Relaxed structures: YInAl2N4

One point defect at a time was put into YInAl2N4: Y vacancy; In vacancy; H interstitial. The perfect cell has 40 atoms. Its lattice was held, and the atoms relaxed.

YInAl2N4 (I-4), relaxed in r2SCAN:
{"group": "I-4", "cell": {"a": 4.845, "c": 9.018}, "sites": [["Al", "2a", 0, 0, 0], ["Al", "2d", 0, 0.5, 0.75], ["In", "2c", 0, 0.5, 0.25], ["N", "8g", 0.1948, 0.2446, 0.8725], ["Y", "2b", 0, 0, 0.5]]}

YInAl2N4 (I-4), relaxed in r2SCAN+rVV10:
{"group": "I-4", "cell": {"a": 4.843, "c": 8.977}, "sites": [["Al", "2a", 0, 0, 0], ["Al", "2d", 0, 0.5, 0.75], ["In", "2c", 0, 0.5, 0.25], ["N", "8g", 0.1949, 0.2444, 0.8725], ["Y", "2b", 0, 0, 0.5]]}

A neutral Y vacancy in YInAl2N4 (I-4), 40-atom cell, spin-polarized, relaxed in r2SCAN:
{"group": "I-4", "cell": {"a": 10.835, "c": 9.018}, "sites": [["Al", "2a", 0, 0, 0], ["Al", "2c", 0, 0.5, 0.25], ["Al", "8g", 0.0971, 0.7972, 0.7474], ["Al", "8g", 0.1001, 0.3025, 0.5023], ["In", "2d", 0, 0.5, 0.75], ["In", "8g", 0.1007, 0.8093, 0.2575], ["N", "8g", 0.0273, 0.1386, 0.8744], ["N", "8g", 0.0386, 0.668, 0.6239], ["N", "8g", 0.0662, 0.6314, 0.1325], ["N", "8g", 0.0757, 0.1734, 0.365], ["N", "8g", 0.2272, 0.7347, 0.87], ["Y", "8g", 0.0995, 0.2983, 0.0075]]}

A neutral Y vacancy in YInAl2N4 (I-4), 40-atom cell, spin-polarized, relaxed in PBEsol:
{"group": "I-4", "cell": {"a": 10.799, "c": 9.039}, "sites": [["Al", "2a", 0, 0, 0], ["Al", "2c", 0, 0.5, 0.25], ["Al", "8g", 0.0979, 0.7971, 0.7474], ["Al", "8g", 0.0993, 0.3017, 0.5021], ["In", "2d", 0, 0.5, 0.75], ["In", "8g", 0.1006, 0.8094, 0.2574], ["N", "8g", 0.0277, 0.1395, 0.8749], ["N", "8g", 0.0401, 0.667, 0.6233], ["N", "8g", 0.0667, 0.6316, 0.1328], ["N", "8g", 0.0751, 0.1736, 0.364], ["N", "8g", 0.2282, 0.7346, 0.8708], ["Y", "8g", 0.099, 0.2981, 0.0086]]}

A neutral Y vacancy in YInAl2N4 (I-4), 40-atom cell, spin-polarized, relaxed in r2SCAN+rVV10:
{"group": "I-4", "cell": {"a": 10.83, "c": 8.977}, "sites": [["Al", "2a", 0, 0, 0], ["Al", "2c", 0, 0.5, 0.25], ["Al", "8g", 0.0968, 0.7971, 0.747], ["Al", "8g", 0.1002, 0.3025, 0.5022], ["In", "2d", 0, 0.5, 0.75], ["In", "8g", 0.1007, 0.8096, 0.2579], ["N", "8g", 0.0273, 0.1387, 0.8745], ["N", "8g", 0.0386, 0.6677, 0.6235], ["N", "8g", 0.0667, 0.6317, 0.1332], ["N", "8g", 0.0755, 0.1726, 0.3656], ["N", "8g", 0.227, 0.7347, 0.8697], ["Y", "8g", 0.0994, 0.2983, 0.0081]]}

A neutral In vacancy in YInAl2N4 (I-4), 40-atom cell, spin-polarized, relaxed in r2SCAN:
{"group": "I-4", "cell": {"a": 10.835, "c": 9.018}, "sites": [["Al", "2b", 0, 0, 0.5], ["Al", "2c", 0, 0.5, 0.25], ["Al", "8g", 0.1014, 0.3114, 0.0092], ["Al", "8g", 0.1051, 0.7952, 0.7492], ["In", "8g", 0.1024, 0.2952, 0.4979], ["N", "8g", 0.0325, 0.1975, 0.8756], ["N", "8g", 0.0335, 0.6357, 0.1256], ["N", "8g", 0.064, 0.126, 0.3737], ["N", "8g", 0.0662, 0.6638, 0.619], ["N", "8g", 0.2314, 0.2467, 0.1299], ["Y", "2d", 0, 0.5, 0.75], ["Y", "8g", 0.0947, 0.8118, 0.2327]]}

A neutral In vacancy in YInAl2N4 (I-4), 40-atom cell, spin-polarized, relaxed in PBEsol:
{"group": "I-4", "cell": {"a": 10.799, "c": 9.039}, "sites": [["Al", "2b", 0, 0, 0.5], ["Al", "2c", 0, 0.5, 0.25], ["Al", "8g", 0.101, 0.3113, 0.0093], ["Al", "8g", 0.105, 0.795, 0.7496], ["In", "8g", 0.1028, 0.2948, 0.4975], ["N", "8g", 0.0326, 0.1981, 0.8753], ["N", "8g", 0.0348, 0.6364, 0.1262], ["N", "8g", 0.0632, 0.1264, 0.3729], ["N", "8g", 0.0652, 0.6632, 0.6188], ["N", "8g", 0.232, 0.2479, 0.1302], ["Y", "2d", 0, 0.5, 0.75], ["Y", "8g", 0.0957, 0.8128, 0.2322]]}

A neutral In vacancy in YInAl2N4 (I-4), 40-atom cell, spin-polarized, relaxed in r2SCAN+rVV10:
{"group": "I-4", "cell": {"a": 10.83, "c": 8.977}, "sites": [["Al", "2b", 0, 0, 0.5], ["Al", "2c", 0, 0.5, 0.25], ["Al", "8g", 0.1016, 0.3119, 0.0096], ["Al", "8g", 0.1055, 0.7954, 0.7498], ["In", "8g", 0.1021, 0.2949, 0.4978], ["N", "8g", 0.0317, 0.197, 0.8774], ["N", "8g", 0.0338, 0.6354, 0.1254], ["N", "8g", 0.0638, 0.1259, 0.3732], ["N", "8g", 0.0662, 0.664, 0.6194], ["N", "8g", 0.2319, 0.2475, 0.1302], ["Y", "2d", 0, 0.5, 0.75], ["Y", "8g", 0.0944, 0.8124, 0.2309]]}

A neutral H interstitial in YInAl2N4 (I-4), 40-atom cell, relaxed in r2SCAN:
41
Lattice="-7.2682 -2.4227 -4.5091 -2.4227 7.2682 -4.5091 7.2682 2.4227 -4.5091" pbc="T T T"
Al -2.377 4.828 -11.244
In 0.052 7.224 -11.232
N -3.617 3.89 -10.147
N -6.01 5.779 -10.14
N -1.151 5.754 -10.133
Y -2.395 2.378 -9.036
Al -4.823 4.817 -9.014
Al 0.028 4.821 -8.989
Y -2.41 7.244 -9.047
Y 2.465 7.252 -8.977
Al -0.03 0.047 -8.862
N -3.887 1.174 -7.871
N -5.796 3.602 -7.906
N -0.917 3.619 -7.853
N -3.88 6.005 -7.858
N 0.981 1.179 -7.793
N 0.97 6.009 -7.83
N 3.932 8.492 -7.809
Al -4.86 2.377 -6.764
In -2.489 4.689 -6.811
Al 0.104 7.321 -6.808
In -2.421 0.012 -6.732
Al 0.018 2.412 -6.719
In 2.464 4.823 -6.731
H -1.989 6.966 -6.298
N -1.312 6.44 -5.732
N -6.054 1.449 -5.62
N -1.224 1.483 -5.633
N 3.648 1.456 -5.626
N -3.645 3.3 -5.62
N 6.137 3.323 -5.641
N 1.241 3.364 -5.616
Y -0.032 4.881 -4.608
Y -4.819 -0.013 -4.458
Al -2.404 2.405 -4.483
Al 2.441 2.407 -4.501
N 1.495 1.207 -3.367
N -1.444 3.638 -3.389
N -3.317 1.216 -3.319
In 0.029 2.444 -2.266
Al -2.392 -0.035 -2.229

A neutral H interstitial in YInAl2N4 (I-4), 40-atom cell, relaxed in PBEsol:
41
Lattice="-7.244 -2.4147 -4.5195 -2.4147 7.244 -4.5195 7.244 2.4147 -4.5195" pbc="T T T"
Al -2.367 4.81 -11.268
In 0.054 7.199 -11.257
N -3.598 3.864 -10.165
N -1.148 5.745 -10.153
N -5.995 5.765 -10.158
Y -2.382 2.366 -9.056
Y -2.402 7.219 -9.063
Al -4.806 4.798 -9.034
Al 0.03 4.803 -9.01
Y 2.456 7.225 -8.998
Al -0.03 0.044 -8.876
N -3.861 1.172 -7.892
N -5.787 3.585 -7.927
N -0.922 3.602 -7.875
N -3.858 5.987 -7.88
N 0.978 5.988 -7.851
N 0.99 1.178 -7.811
N 3.907 8.457 -7.827
Al -4.842 2.37 -6.782
In -2.48 4.674 -6.831
Al 0.103 7.293 -6.825
In -2.414 0.009 -6.746
Al 0.019 2.403 -6.732
In 2.457 4.805 -6.744
H -2.012 6.97 -6.306
N -1.321 6.406 -5.757
N 6.124 3.319 -5.659
N -6.028 1.434 -5.63
N 3.639 1.441 -5.636
N -1.217 1.465 -5.643
N -3.632 3.302 -5.632
N 1.232 3.365 -5.622
Y -0.038 4.877 -4.624
Y -4.801 -0.014 -4.468
Al -2.394 2.398 -4.494
Al 2.433 2.4 -4.511
N 1.48 1.201 -3.376
N -1.426 3.632 -3.402
N -3.314 1.211 -3.329
In 0.031 2.441 -2.275
Al -2.383 -0.035 -2.235

A neutral H interstitial in YInAl2N4 (I-4), 40-atom cell, relaxed in r2SCAN+rVV10:
41
Lattice="-7.2647 -2.4216 -4.4885 -2.4216 7.2647 -4.4885 7.2647 2.4216 -4.4885" pbc="T T T"
Al -2.374 4.825 -11.192
In 0.054 7.219 -11.181
N -3.615 3.887 -10.102
N -6.007 5.779 -10.094
N -1.147 5.751 -10.087
Y -2.393 2.377 -8.994
Al -4.821 4.815 -8.974
Y -2.41 7.24 -9.009
Al 0.028 4.817 -8.947
Y 2.465 7.248 -8.932
Al -0.029 0.047 -8.821
N -5.794 3.599 -7.872
N -3.885 1.173 -7.836
N 0.982 1.176 -7.752
N -0.917 3.619 -7.815
N -3.877 6.002 -7.823
N 0.969 6.004 -7.79
N 3.93 8.49 -7.769
In -2.489 4.688 -6.777
Al 0.102 7.318 -6.777
In -2.421 0.013 -6.701
Al -4.859 2.375 -6.735
Al 0.018 2.411 -6.688
In 2.464 4.82 -6.7
H -1.989 6.967 -6.277
N -1.313 6.44 -5.708
N -6.051 1.446 -5.593
N -1.226 1.482 -5.608
N 3.646 1.452 -5.6
N -3.646 3.298 -5.593
N 6.136 3.322 -5.616
N 1.242 3.363 -5.591
Y -0.034 4.88 -4.594
Al -2.404 2.404 -4.462
Al 2.44 2.405 -4.481
Y -4.817 -0.014 -4.435
N 1.492 1.207 -3.353
N -1.442 3.637 -3.375
N -3.315 1.216 -3.301
In 0.028 2.444 -2.257
Al -2.389 -0.035 -2.218
